Crystal record: Hf3Ti2S10 (C2/m)

The starting structure is that of HfS2 (P-3m1), with 2/5 of the Hf replaced by Ti in one ordered arrangement.

r2SCAN+D3(BJ): meta-GGA DFT (our DFT code), gave the structure
HSE06+D3(BJ): hybrid DFT (our DFT code), at the r2SCAN+D3(BJ) geometry
rVV10: plane-wave DFT (our DFT code), relaxed for itself

Computing times, on virtual CPUs of a shared AMD EPYC server
Method | k-points | One run
r2SCAN+D3(BJ) (our DFT code) | 8×8×2 | 2.5 min on 1 CPU
r2SCAN+D3(BJ) (VASP) | 8×8×2 | not given
rVV10 (our DFT code) | 8×8×2 | 91 s on 1 CPU
r2SCAN (our DFT code) | 8×8×2 | 80 s on 1 CPU
HSE06+D3(BJ) (our DFT code) | 4×4×1 | 52 s on 2 CPUs
HISS (our DFT code) | 4×4×1 | 63 s on 2 CPUs
One run is the wall time to compute the 15-atom cell from scratch, at fixed geometry with those k-points, plus any analysis of its bands, orbitals and charges, which differs between methods.

The formation energy's elemental references include the S8 molecule.

The crystal is monoclinic (C2/m). Its primitive cell in POSCAR format:
Hf3Ti2S10
1.0
0 -3.5491 0
-6.5763 1.7746 0.0419
0.5196 0 -13.5406
S Ti Hf
10 2 3
Direct
0.4603 0.9206 0.326
0.7319 0.4638 0.2933
0.861 0.722 0.5139
0.139 0.278 0.4861
0.2681 0.5362 0.7067
0.5397 0.0794 0.674
0.6676 0.3352 0.9136
0.9347 0.8694 0.8804
0.0653 0.1306 0.1196
0.3324 0.6648 0.0864
0.2953 0.5906 0.4038
0.7047 0.4094 0.5962
0.1027 0.2054 0.7938
0.5 0 0
0.8973 0.7946 0.2062

Property | r2SCAN+D3(BJ) | HSE06+D3(BJ) | rVV10
Band gap (eV) | 0.65 | 1.23 | 0.36
Formation energy (eV/atom) | −1.758 | n/a | −1.585
Volume per atom (Å³) | 21.06 | n/a | 21.50
Harmonic-mean hole mass (m_e) | 0.70 | n/a | 0.64

In r2SCAN+D3(BJ) the gap is nearly direct; the valence edge is mainly S p; the conduction edge is mainly Ti d. The hybrid HISS in our DFT code disagrees on the band gap, giving 1.61 eV.

At 0 K, rVV10 finds it unstable, with imaginary vibration at the zone centre (down to 50i cm⁻¹).